Relaxed structures: Hf2ZnN

Hydrostatic pressure was applied to Hf2ZnN. The atoms and the lattice relaxed at each pressure.

Hf2ZnN (P63/mmc), relaxed in LDA (VASP):
{"group": "P6_3/mmc", "cell": {"a": 3.177, "c": 13.594}, "sites": [["Hf", "4f", "1/3", "2/3", 0.5893], ["N", "2a", 0, 0, 0], ["Zn", "2c", "1/3", "2/3", 0.25]]}

Hf2ZnN (P63/mmc), relaxed in SCAN+rVV10 (VASP):
{"group": "P6_3/mmc", "cell": {"a": 3.194, "c": 13.664}, "sites": [["Hf", "4f", "1/3", "2/3", 0.5897], ["N", "2a", 0, 0, 0], ["Zn", "2c", "1/3", "2/3", 0.25]]}

Hf2ZnN (P63/mmc), relaxed in rev-vdW-DF2 (CP2K):
{"group": "P6_3/mmc", "cell": {"a": 3.217, "c": 13.839}, "sites": [["Hf", "4f", "1/3", "2/3", 0.5889], ["N", "2a", 0, 0, 0], ["Zn", "2c", "1/3", "2/3", 0.25]]}

Hf2ZnN (P63/mmc), at 1.5 GPa, relaxed in r2SCAN (our DFT code):
{"group": "P6_3/mmc", "cell": {"a": 3.212, "c": 13.772}, "sites": [["Hf", "4f", "1/3", "2/3", 0.5897], ["N", "2a", 0, 0, 0], ["Zn", "2c", "1/3", "2/3", 0.25]]}

Hf2ZnN (P63/mmc), at 1.5 GPa, relaxed in PBEsol (our DFT code):
{"group": "P6_3/mmc", "cell": {"a": 3.192, "c": 13.704}, "sites": [["Hf", "4f", "1/3", "2/3", 0.5895], ["N", "2a", 0, 0, 0], ["Zn", "2c", "1/3", "2/3", 0.25]]}

Hf2ZnN (P63/mmc), at 1.5 GPa, relaxed in LDA (VASP):
{"group": "P6_3/mmc", "cell": {"a": 3.169, "c": 13.546}, "sites": [["Hf", "4f", "1/3", "2/3", 0.5896], ["N", "2a", 0, 0, 0], ["Zn", "2c", "1/3", "2/3", 0.25]]}

Hf2ZnN (P63/mmc), at 1.5 GPa, relaxed in SCAN+rVV10 (VASP):
{"group": "P6_3/mmc", "cell": {"a": 3.184, "c": 13.619}, "sites": [["Hf", "4f", "1/3", "2/3", 0.59], ["N", "2a", 0, 0, 0], ["Zn", "2c", "1/3", "2/3", 0.25]]}

Hf2ZnN (P63/mmc), at 1.5 GPa, relaxed in r2SCAN+SOC (our DFT code):
{"group": "P6_3/mmc", "cell": {"a": 3.209, "c": 13.77}, "sites": [["Hf", "4f", "1/3", "2/3", 0.5898], ["N", "2a", 0, 0, 0], ["Zn", "2c", "1/3", "2/3", 0.25]]}

Hf2ZnN (P63/mmc), at 1.5 GPa, relaxed in HSE06 (our DFT code):
{"group": "P6_3/mmc", "cell": {"a": 3.219, "c": 13.899}, "sites": [["Hf", "4f", "1/3", "2/3", 0.5881], ["N", "2a", 0, 0, 0], ["Zn", "2c", "1/3", "2/3", 0.25]]}

Hf2ZnN (P63/mmc), at 1.5 GPa, relaxed in rev-vdW-DF2 (CP2K):
{"group": "P6_3/mmc", "cell": {"a": 3.208, "c": 13.781}, "sites": [["Hf", "4f", "1/3", "2/3", 0.5894], ["N", "2a", 0, 0, 0], ["Zn", "2c", "1/3", "2/3", 0.25]]}

Hf2ZnN (P63/mmc), at 3 GPa, relaxed in r2SCAN (our DFT code):
{"group": "P6_3/mmc", "cell": {"a": 3.203, "c": 13.723}, "sites": [["Hf", "4f", "1/3", "2/3", 0.5901], ["N", "2a", 0, 0, 0], ["Zn", "2c", "1/3", "2/3", 0.25]]}

Hf2ZnN (P63/mmc), at 3 GPa, relaxed in PBEsol (our DFT code):
{"group": "P6_3/mmc", "cell": {"a": 3.183, "c": 13.656}, "sites": [["Hf", "4f", "1/3", "2/3", 0.5898], ["N", "2a", 0, 0, 0], ["Zn", "2c", "1/3", "2/3", 0.25]]}

Hf2ZnN (P63/mmc), at 3 GPa, relaxed in LDA (VASP):
{"group": "P6_3/mmc", "cell": {"a": 3.16, "c": 13.503}, "sites": [["Hf", "4f", "1/3", "2/3", 0.5899], ["N", "2a", 0, 0, 0], ["Zn", "2c", "1/3", "2/3", 0.25]]}

Hf2ZnN (P63/mmc), at 3 GPa, relaxed in SCAN+rVV10 (VASP):
{"group": "P6_3/mmc", "cell": {"a": 3.176, "c": 13.576}, "sites": [["Hf", "4f", "1/3", "2/3", 0.5903], ["N", "2a", 0, 0, 0], ["Zn", "2c", "1/3", "2/3", 0.25]]}

Hf2ZnN (P63/mmc), at 3 GPa, relaxed in r2SCAN+SOC (our DFT code):
{"group": "P6_3/mmc", "cell": {"a": 3.2, "c": 13.721}, "sites": [["Hf", "4f", "1/3", "2/3", 0.5901], ["N", "2a", 0, 0, 0], ["Zn", "2c", "1/3", "2/3", 0.25]]}

Hf2ZnN (P63/mmc), at 3 GPa, relaxed in HSE06 (our DFT code):
{"group": "P6_3/mmc", "cell": {"a": 3.209, "c": 13.847}, "sites": [["Hf", "4f", "1/3", "2/3", 0.5884], ["N", "2a", 0, 0, 0], ["Zn", "2c", "1/3", "2/3", 0.25]]}

Hf2ZnN (P63/mmc), at 3 GPa, relaxed in rev-vdW-DF2 (CP2K):
{"group": "P6_3/mmc", "cell": {"a": 3.199, "c": 13.734}, "sites": [["Hf", "4f", "1/3", "2/3", 0.5897], ["N", "2a", 0, 0, 0], ["Zn", "2c", "1/3", "2/3", 0.25]]}

Hf2ZnN (P63/mmc), at 4.5 GPa, relaxed in r2SCAN (our DFT code):
{"group": "P6_3/mmc", "cell": {"a": 3.194, "c": 13.677}, "sites": [["Hf", "4f", "1/3", "2/3", 0.5904], ["N", "2a", 0, 0, 0], ["Zn", "2c", "1/3", "2/3", 0.25]]}

Hf2ZnN (P63/mmc), at 4.5 GPa, relaxed in PBEsol (our DFT code):
{"group": "P6_3/mmc", "cell": {"a": 3.174, "c": 13.61}, "sites": [["Hf", "4f", "1/3", "2/3", 0.5901], ["N", "2a", 0, 0, 0], ["Zn", "2c", "1/3", "2/3", 0.25]]}

Hf2ZnN (P63/mmc), at 4.5 GPa, relaxed in LDA (VASP):
{"group": "P6_3/mmc", "cell": {"a": 3.152, "c": 13.461}, "sites": [["Hf", "4f", "1/3", "2/3", 0.5902], ["N", "2a", 0, 0, 0], ["Zn", "2c", "1/3", "2/3", 0.25]]}

Hf2ZnN (P63/mmc), at 4.5 GPa, relaxed in SCAN+rVV10 (VASP):
{"group": "P6_3/mmc", "cell": {"a": 3.168, "c": 13.534}, "sites": [["Hf", "4f", "1/3", "2/3", 0.5906], ["N", "2a", 0, 0, 0], ["Zn", "2c", "1/3", "2/3", 0.25]]}

Hf2ZnN (P63/mmc), at 4.5 GPa, relaxed in r2SCAN+SOC (our DFT code):
{"group": "P6_3/mmc", "cell": {"a": 3.191, "c": 13.675}, "sites": [["Hf", "4f", "1/3", "2/3", 0.5904], ["N", "2a", 0, 0, 0], ["Zn", "2c", "1/3", "2/3", 0.25]]}

Hf2ZnN (P63/mmc), at 4.5 GPa, relaxed in HSE06 (our DFT code):
{"group": "P6_3/mmc", "cell": {"a": 3.2, "c": 13.799}, "sites": [["Hf", "4f", "1/3", "2/3", 0.5887], ["N", "2a", 0, 0, 0], ["Zn", "2c", "1/3", "2/3", 0.25]]}

Hf2ZnN (P63/mmc), at 4.5 GPa, relaxed in rev-vdW-DF2 (CP2K):
{"group": "P6_3/mmc", "cell": {"a": 3.19, "c": 13.687}, "sites": [["Hf", "4f", "1/3", "2/3", 0.59], ["N", "2a", 0, 0, 0], ["Zn", "2c", "1/3", "2/3", 0.25]]}

Hf2ZnN (P63/mmc), at 6 GPa, relaxed in r2SCAN (our DFT code):
{"group": "P6_3/mmc", "cell": {"a": 3.186, "c": 13.632}, "sites": [["Hf", "4f", "1/3", "2/3", 0.5906], ["N", "2a", 0, 0, 0], ["Zn", "2c", "1/3", "2/3", 0.25]]}

Hf2ZnN (P63/mmc), at 6 GPa, relaxed in PBEsol (our DFT code):
{"group": "P6_3/mmc", "cell": {"a": 3.166, "c": 13.567}, "sites": [["Hf", "4f", "1/3", "2/3", 0.5904], ["N", "2a", 0, 0, 0], ["Zn", "2c", "1/3", "2/3", 0.25]]}

Hf2ZnN (P63/mmc), at 6 GPa, relaxed in LDA (VASP):
{"group": "P6_3/mmc", "cell": {"a": 3.144, "c": 13.421}, "sites": [["Hf", "4f", "1/3", "2/3", 0.5905], ["N", "2a", 0, 0, 0], ["Zn", "2c", "1/3", "2/3", 0.25]]}

Hf2ZnN (P63/mmc), at 6 GPa, relaxed in SCAN+rVV10 (VASP):
{"group": "P6_3/mmc", "cell": {"a": 3.16, "c": 13.505}, "sites": [["Hf", "4f", "1/3", "2/3", 0.5908], ["N", "2a", 0, 0, 0], ["Zn", "2c", "1/3", "2/3", 0.25]]}

Hf2ZnN (P63/mmc), at 6 GPa, relaxed in r2SCAN+SOC (our DFT code):
{"group": "P6_3/mmc", "cell": {"a": 3.182, "c": 13.631}, "sites": [["Hf", "4f", "1/3", "2/3", 0.5907], ["N", "2a", 0, 0, 0], ["Zn", "2c", "1/3", "2/3", 0.25]]}

Hf2ZnN (P63/mmc), at 6 GPa, relaxed in HSE06 (our DFT code):
{"group": "P6_3/mmc", "cell": {"a": 3.191, "c": 13.753}, "sites": [["Hf", "4f", "1/3", "2/3", 0.589], ["N", "2a", 0, 0, 0], ["Zn", "2c", "1/3", "2/3", 0.25]]}

Hf2ZnN (P63/mmc), at 6 GPa, relaxed in rev-vdW-DF2 (CP2K):
{"group": "P6_3/mmc", "cell": {"a": 3.181, "c": 13.643}, "sites": [["Hf", "4f", "1/3", "2/3", 0.5903], ["N", "2a", 0, 0, 0], ["Zn", "2c", "1/3", "2/3", 0.25]]}
